Computed properties of Au2Sn3 (P63/mmc)

The starting structure is a calculated one, made by putting other elements into a structure from the Materials Project or the Crystallography Open Database and relaxing it with the learned potential PET-OMat.

How was it computed?
Structure relaxed by r2SCAN in our DFT code. Relaxed separately: PBEsol (our DFT code), the machine-learned potential PET-MAD-S 1.6 and SG4 (VASP).

Computing times, on virtual CPUs of a shared AMD EPYC server
Method | k-points | One run
r2SCAN (our DFT code) | 8×8×2 | 51 s on 1 CPU
r2SCAN (GPAW) | 8×8×2 | not given
PBEsol (our DFT code) | 8×8×2 | 27 s on 1 CPU
SG4 (VASP) | 8×8×2 | not given
r2SCAN+rVV10 (VASP) | 8×8×2 | not given
HSE06 (our DFT code) | 8×8×2 | 82 s on 6 CPUs
PET-MAD-S 1.6 | n/a | under 1 s on 1 CPU
One run is the wall time to compute the 10-atom cell from scratch, at fixed geometry with those k-points, plus any analysis of its bands, orbitals and charges, which differs between methods.

SG4 is a GGA for solids, built on the semiclassical atom's expansion to fourth order. The density of states is a broadened average over interpolated bands, and can be 20% or more from the value at the Fermi level itself.

What does the calculation predict?
Property | r2SCAN | PBEsol | PET-MAD-S 1.6 | SG4
Formation energy (eV/atom) | −0.088 | −0.189 | −0.099 | −0.214
Volume per atom (Å³) | 24.33 | 23.85 | 24.29 | 23.68
Bulk modulus (GPa) | n/a | 82 | 79 | n/a
Density of states at E_F (states/eV per atom) | 0.41 | 0.44 | n/a | 0.44
Highest phonon at Γ (cm⁻¹) | n/a | 138 | 139 | n/a

It has no band gap in r2SCAN. It has none in HSE06 either.

What is known of its stability?
At 0 K, PBEsol finds no imaginary vibration at the zone centre.

Where are the atoms?
The crystal is hexagonal, P63/mmc (No. 194), with a = 4.607 Å, c = 13.237 Å. Its sites are Sn 2b (0, 0, 1/4), 4f (2/3, 1/3, 0.0744); Au 4f (1/3, 2/3, 0.1415).